Relaxed structures: FePt6Cu

In FePt6Cu, one Fe atom in 4 was replaced by Co, Zn or Ru. All runs used one cell of 32 atoms, in which the atoms and the lattice relaxed.

FePt6Cu (P4/mmm), spin-polarized, relaxed in r2SCAN:
{"group": "P4/mmm", "cell": {"a": 3.886, "c": 7.702}, "sites": [["Cu", "1b", 0, 0, 0.5], ["Fe", "1a", 0, 0, 0], ["Pt", "1c", 0.5, 0.5, 0], ["Pt", "1d", 0.5, 0.5, 0.5], ["Pt", "4i", 0, 0.5, 0.2485]]}

FePt6Cu (P4/mmm), spin-polarized, relaxed in r2SCAN+rVV10:
{"group": "P4/mmm", "cell": {"a": 3.87, "c": 7.674}, "sites": [["Cu", "1b", 0, 0, 0.5], ["Fe", "1a", 0, 0, 0], ["Pt", "1c", 0.5, 0.5, 0], ["Pt", "1d", 0.5, 0.5, 0.5], ["Pt", "4i", 0, 0.5, 0.2487]]}

Co substituting for Fe in FePt6Cu (P4/mmm), 1 in 4, spin-polarized, relaxed in r2SCAN:
{"group": "I4/mmm", "cell": {"a": 7.755, "c": 15.437}, "sites": [["Co", "2a", 0, 0, 0], ["Cu", "4d", 0, 0.5, 0.25], ["Cu", "4e", 0, 0, 0.2497], ["Fe", "2b", 0, 0, 0.5], ["Fe", "4c", 0, 0.5, 0], ["Pt", "8f", 0.25, 0.25, 0.25], ["Pt", "8h", 0.2486, 0.2486, 0.5], ["Pt", "16n", 0, 0.2497, 0.124], ["Pt", "16n", 0, 0.2504, 0.3752]]}

Co substituting for Fe in FePt6Cu (P4/mmm), 1 in 4, spin-polarized, relaxed in PBEsol:
{"group": "I4/mmm", "cell": {"a": 7.703, "c": 15.323}, "sites": [["Co", "2a", 0, 0, 0], ["Cu", "4d", 0, 0.5, 0.25], ["Cu", "4e", 0, 0, 0.2499], ["Fe", "2b", 0, 0, 0.5], ["Fe", "4c", 0, 0.5, 0], ["Pt", "8f", 0.25, 0.25, 0.25], ["Pt", "8h", 0.2494, 0.2494, 0.5], ["Pt", "16n", 0, 0.2494, 0.1239], ["Pt", "16n", 0, 0.2502, 0.3755]]}

Co substituting for Fe in FePt6Cu (P4/mmm), 1 in 4, spin-polarized, relaxed in r2SCAN+rVV10:
{"group": "I4/mmm", "cell": {"a": 7.725, "c": 15.378}, "sites": [["Co", "2a", 0, 0, 0], ["Cu", "4d", 0, 0.5, 0.25], ["Cu", "4e", 0, 0, 0.2497], ["Fe", "2b", 0, 0, 0.5], ["Fe", "4c", 0, 0.5, 0], ["Pt", "8f", 0.25, 0.25, 0.25], ["Pt", "8h", 0.2486, 0.2486, 0.5], ["Pt", "16n", 0, 0.2497, 0.1241], ["Pt", "16n", 0, 0.2504, 0.3752]]}

Zn substituting for Fe in FePt6Cu (P4/mmm), 1 in 4, spin-polarized, relaxed in r2SCAN:
{"group": "I4/mmm", "cell": {"a": 7.759, "c": 15.459}, "sites": [["Cu", "4d", 0, 0.5, 0.25], ["Cu", "4e", 0, 0, 0.2495], ["Fe", "2b", 0, 0, 0.5], ["Fe", "4c", 0, 0.5, 0], ["Pt", "8f", 0.25, 0.25, 0.25], ["Pt", "8h", 0.2486, 0.2486, 0.5], ["Pt", "16n", 0, 0.2499, 0.3753], ["Pt", "16n", 0, 0.251, 0.1247], ["Zn", "2a", 0, 0, 0]]}

Zn substituting for Fe in FePt6Cu (P4/mmm), 1 in 4, spin-polarized, relaxed in PBEsol:
{"group": "I4/mmm", "cell": {"a": 7.706, "c": 15.37}, "sites": [["Cu", "4d", 0, 0.5, 0.25], ["Cu", "4e", 0, 0, 0.2496], ["Fe", "2b", 0, 0, 0.5], ["Fe", "4c", 0, 0.5, 0], ["Pt", "8f", 0.25, 0.25, 0.25], ["Pt", "8h", 0.2482, 0.2482, 0.5], ["Pt", "16n", 0, 0.2499, 0.3754], ["Pt", "16n", 0, 0.2513, 0.1247], ["Zn", "2a", 0, 0, 0]]}

Zn substituting for Fe in FePt6Cu (P4/mmm), 1 in 4, spin-polarized, relaxed in r2SCAN+rVV10:
{"group": "I4/mmm", "cell": {"a": 7.728, "c": 15.403}, "sites": [["Cu", "4d", 0, 0.5, 0.25], ["Cu", "4e", 0, 0, 0.2496], ["Fe", "2b", 0, 0, 0.5], ["Fe", "4c", 0, 0.5, 0], ["Pt", "8f", 0.25, 0.25, 0.25], ["Pt", "8h", 0.2486, 0.2486, 0.5], ["Pt", "16n", 0, 0.2499, 0.3752], ["Pt", "16n", 0, 0.251, 0.1248], ["Zn", "2a", 0, 0, 0]]}

Ru substituting for Fe in FePt6Cu (P4/mmm), 1 in 4, spin-polarized, relaxed in r2SCAN:
{"group": "I4/mmm", "cell": {"a": 7.779, "c": 15.425}, "sites": [["Cu", "4d", 0, 0.5, 0.25], ["Cu", "4e", 0, 0, 0.2499], ["Fe", "2b", 0, 0, 0.5], ["Fe", "4c", 0, 0.5, 0], ["Pt", "8f", 0.25, 0.25, 0.25], ["Pt", "8h", 0.2495, 0.2495, 0.5], ["Pt", "16n", 0, 0.2494, 0.3754], ["Pt", "16n", 0, 0.2511, 0.125], ["Ru", "2a", 0, 0, 0]]}

Ru substituting for Fe in FePt6Cu (P4/mmm), 1 in 4, spin-polarized, relaxed in PBEsol:
{"group": "I4/mmm", "cell": {"a": 7.715, "c": 15.351}, "sites": [["Cu", "4d", 0, 0.5, 0.25], ["Cu", "4e", 0, 0, 0.2498], ["Fe", "2b", 0, 0, 0.5], ["Fe", "4c", 0, 0.5, 0], ["Pt", "8f", 0.25, 0.25, 0.25], ["Pt", "8h", 0.249, 0.249, 0.5], ["Pt", "16n", 0, 0.2493, 0.3754], ["Pt", "16n", 0, 0.2506, 0.1246], ["Ru", "2a", 0, 0, 0]]}

Ru substituting for Fe in FePt6Cu (P4/mmm), 1 in 4, spin-polarized, relaxed in r2SCAN+rVV10:
{"group": "I4/mmm", "cell": {"a": 7.747, "c": 15.371}, "sites": [["Cu", "4d", 0, 0.5, 0.25], ["Cu", "4e", 0, 0, 0.2499], ["Fe", "2b", 0, 0, 0.5], ["Fe", "4c", 0, 0.5, 0], ["Pt", "8f", 0.25, 0.25, 0.25], ["Pt", "8h", 0.2494, 0.2494, 0.5], ["Pt", "16n", 0, 0.2494, 0.3753], ["Pt", "16n", 0, 0.2511, 0.1251], ["Ru", "2a", 0, 0, 0]]}
